Relaxed structures: Hf2TiSnS8

Biaxial strain was applied to a sheet of Hf2TiSnS8 in its plane. Positive strain is tensile. Only the atoms relaxed in the strained cells.

A sheet of Hf2TiSnS8, +0.8% biaxial strain in its plane, relaxed in PBEsol (VASP):
12
Lattice="3.5801 0 0 0 12.4397 0 0 0 16.0727" pbc="T T F"
S 1.79 1.061 6.425
S 0 10.214 6.579
S 0 4.325 6.664
S 1.79 7.333 6.769
Hf 0 12.382 7.784
Sn 1.79 3.163 8.036
Ti 1.79 9.383 8.036
Hf 0 6.384 8.289
S 1.79 11.434 9.304
S 0 2.001 9.409
S 0 8.552 9.494
S 1.79 5.265 9.647

A sheet of Hf2TiSnS8, +1.6% biaxial strain in its plane, relaxed in PBEsol (VASP):
12
Lattice="3.6085 0 0 0 12.5385 0 0 0 16.0727" pbc="T T F"
S 1.804 1.061 6.449
S 0 10.301 6.593
S 0 4.354 6.672
S 1.804 7.399 6.772
Hf 0 12.476 7.795
Sn 1.804 3.188 8.036
Ti 1.804 9.458 8.036
Hf 0 6.439 8.278
S 1.804 11.516 9.301
S 0 2.022 9.4
S 0 8.614 9.48
S 1.804 5.316 9.624

A sheet of Hf2TiSnS8, +3.2% biaxial strain in its plane, relaxed in PBEsol (VASP):
12
Lattice="3.6654 0 0 0 12.7359 0 0 0 16.0727" pbc="T T F"
S 1.833 1.058 6.498
S 0 10.476 6.621
S 0 4.411 6.689
S 1.833 7.534 6.778
Hf 0 12.663 7.818
Sn 1.833 3.239 8.036
Ti 1.833 9.606 8.036
Hf 0 6.549 8.255
S 1.833 11.679 9.295
S 0 2.066 9.384
S 0 8.737 9.451
S 1.833 5.419 9.575
